Crystal record: HgGaAlTe2SSe (P1)

HgGaAlTe2SSe was built from HgGaAlS3Se (P1) by replacing 66.7% of the S by Te in an ordered pattern.

Our DFT code relaxed the cell in r2SCAN, with our DFT code's soft PAW datasets, plane waves to 500 eV, Gaussian smearing of 0.02 eV. That geometry also served for the hybrid HSE06 (VASP). A copy was also relaxed with PBEsol (our DFT code).

Computing times, on virtual CPUs of a shared AMD EPYC server
Method | k-points | One run
r2SCAN (our DFT code) | 5×5×5 | 2.5 min on 1 CPU
PBEsol (our DFT code) | 5×5×5 | 86 s on 1 CPU
PBE0 (our DFT code) | 3×3×3 | 78 s on 1 CPU
HSE06 (VASP) | 3×3×3 | not given
One run is the wall time to compute the 7-atom cell from scratch, at fixed geometry with those k-points, plus any analysis of its bands, orbitals and charges, which differs between methods.

Spin-orbit coupling is left out of the properties listed below, though the crystal holds Hg and Te. The formation energy's elemental references include the S8 molecule.

data_HgGaAlTe2SSe
_symmetry_space_group_name_H-M 'P1'
_symmetry_Int_Tables_number 1
_cell_length_a 5.959
_cell_length_b 6.124
_cell_length_c 6.907
_cell_angle_alpha 115.28
_cell_angle_beta 113.75
_cell_angle_gamma 92.77
loop_
_atom_site_label
_atom_site_fract_x
_atom_site_fract_y
_atom_site_fract_z
Al1 0.7542 0.2679 0.5238
S1 0.6162 0.579 0.7302
Te1 0.3871 0.8527 0.2733
Te2 0.8856 0.4231 0.2749
Ga1 0.4939 0.4918 0.9717
Se1 0.1175 0.1373 0.7128
Hg1 0.0049 0.0034 0.0034

At 0 K, r2SCAN finds no imaginary vibration at the zone centre. Its r2SCAN energy of mixing from HgGaAlS3Se and HgGaAlTe3Se in the P1 structure is +12 meV/atom.

Band gap (eV): r2SCAN gives 1.16, HSE06 gives 1.62, PBEsol gives 0.70
Formation energy (eV/atom): r2SCAN gives −0.589, PBEsol gives −0.461
Volume per atom (Å³): r2SCAN gives 28.73, PBEsol gives 27.64
Bulk modulus (GPa): PBEsol gives 34
Harmonic-mean electron mass (m_e): PBEsol gives 0.174

PBE0 typically makes a semiconductor's gap 0.5 eV too wide. The hybrid PBE0 in our DFT code disagrees on the band gap, giving 2.28 eV.